Relaxed structures: NpAl3

In NpAl3, one Np atom in 8 was replaced by Zr or La. All runs used one cell of 32 atoms, in which the atoms and the lattice relaxed.

NpAl3 (Pm-3m), spin-polarized, relaxed in PBEsol (our DFT code):
{"group": "Pm-3m", "cell": {"a": 4.205}, "sites": [["Al", "3c", 0, 0.5, 0.5], ["Np", "1a", 0, 0, 0]]}

NpAl3 (Pm-3m), spin-polarized, relaxed in optPBE-vdW (VASP):
{"group": "Pm-3m", "cell": {"a": 4.264}, "sites": [["Al", "3c", 0, 0.5, 0.5], ["Np", "1a", 0, 0, 0]]}

NpAl3 (Pm-3m), spin-polarized, relaxed in LDA (our DFT code):
{"group": "Pm-3m", "cell": {"a": 4.17}, "sites": [["Al", "3c", 0, 0.5, 0.5], ["Np", "1a", 0, 0, 0]]}

NpAl3 (Pm-3m), spin-polarized, relaxed in r2SCAN (our DFT code):
{"group": "Pm-3m", "cell": {"a": 4.235}, "sites": [["Al", "3c", 0, 0.5, 0.5], ["Np", "1a", 0, 0, 0]]}

Zr substituting for Np in NpAl3 (Pm-3m), 1 in 8, spin-polarized, relaxed in PBEsol (our DFT code):
{"group": "Pm-3m", "cell": {"a": 8.374}, "sites": [["Al", "12i", 0, 0.2494, 0.2494], ["Al", "12j", 0.2497, 0.2497, 0.5], ["Np", "1b", 0.5, 0.5, 0.5], ["Np", "3c", 0, 0.5, 0.5], ["Np", "3d", 0, 0, 0.5], ["Zr", "1a", 0, 0, 0]]}

Zr substituting for Np in NpAl3 (Pm-3m), 1 in 8, spin-polarized, relaxed in optPBE-vdW (VASP):
{"group": "Pm-3m", "cell": {"a": 8.486}, "sites": [["Al", "12i", 0, 0.2489, 0.2489], ["Al", "12j", 0.2497, 0.2497, 0.5], ["Np", "1b", 0.5, 0.5, 0.5], ["Np", "3c", 0, 0.5, 0.5], ["Np", "3d", 0, 0, 0.5], ["Zr", "1a", 0, 0, 0]]}

Zr substituting for Np in NpAl3 (Pm-3m), 1 in 8, spin-polarized, relaxed in LDA (our DFT code):
{"group": "Pm-3m", "cell": {"a": 8.304}, "sites": [["Al", "12i", 0, 0.2495, 0.2495], ["Al", "12j", 0.2498, 0.2498, 0.5], ["Np", "1b", 0.5, 0.5, 0.5], ["Np", "3c", 0, 0.5, 0.5], ["Np", "3d", 0, 0, 0.5], ["Zr", "1a", 0, 0, 0]]}

La substituting for Np in NpAl3 (Pm-3m), 1 in 8, spin-polarized, relaxed in PBEsol (our DFT code):
{"group": "Pm-3m", "cell": {"a": 8.462}, "sites": [["Al", "12i", 0, 0.2554, 0.2554], ["Al", "12j", 0.2501, 0.2501, 0.5], ["La", "1a", 0, 0, 0], ["Np", "1b", 0.5, 0.5, 0.5], ["Np", "3c", 0, 0.5, 0.5], ["Np", "3d", 0, 0, 0.5]]}

La substituting for Np in NpAl3 (Pm-3m), 1 in 8, spin-polarized, relaxed in optPBE-vdW (VASP):
{"group": "Pm-3m", "cell": {"a": 8.581}, "sites": [["Al", "12i", 0, 0.2556, 0.2556], ["Al", "12j", 0.25, 0.25, 0.5], ["La", "1a", 0, 0, 0], ["Np", "1b", 0.5, 0.5, 0.5], ["Np", "3c", 0, 0.5, 0.5], ["Np", "3d", 0, 0, 0.5]]}

La substituting for Np in NpAl3 (Pm-3m), 1 in 8, spin-polarized, relaxed in LDA (our DFT code):
{"group": "Pm-3m", "cell": {"a": 8.392}, "sites": [["Al", "12i", 0, 0.2556, 0.2556], ["Al", "12j", 0.2501, 0.2501, 0.5], ["La", "1a", 0, 0, 0], ["Np", "1b", 0.5, 0.5, 0.5], ["Np", "3c", 0, 0.5, 0.5], ["Np", "3d", 0, 0, 0.5]]}

La substituting for Np in NpAl3 (Pm-3m), 1 in 8, spin-polarized, relaxed in r2SCAN (our DFT code) (doubtful):
{"group": "Pm-3m", "cell": {"a": 8.532}, "sites": [["Al", "12i", 0, 0.2555, 0.2555], ["Al", "12j", 0.2502, 0.2502, 0.5], ["La", "1a", 0, 0, 0], ["Np", "1b", 0.5, 0.5, 0.5], ["Np", "3c", 0, 0.5, 0.5], ["Np", "3d", 0, 0, 0.5]]}
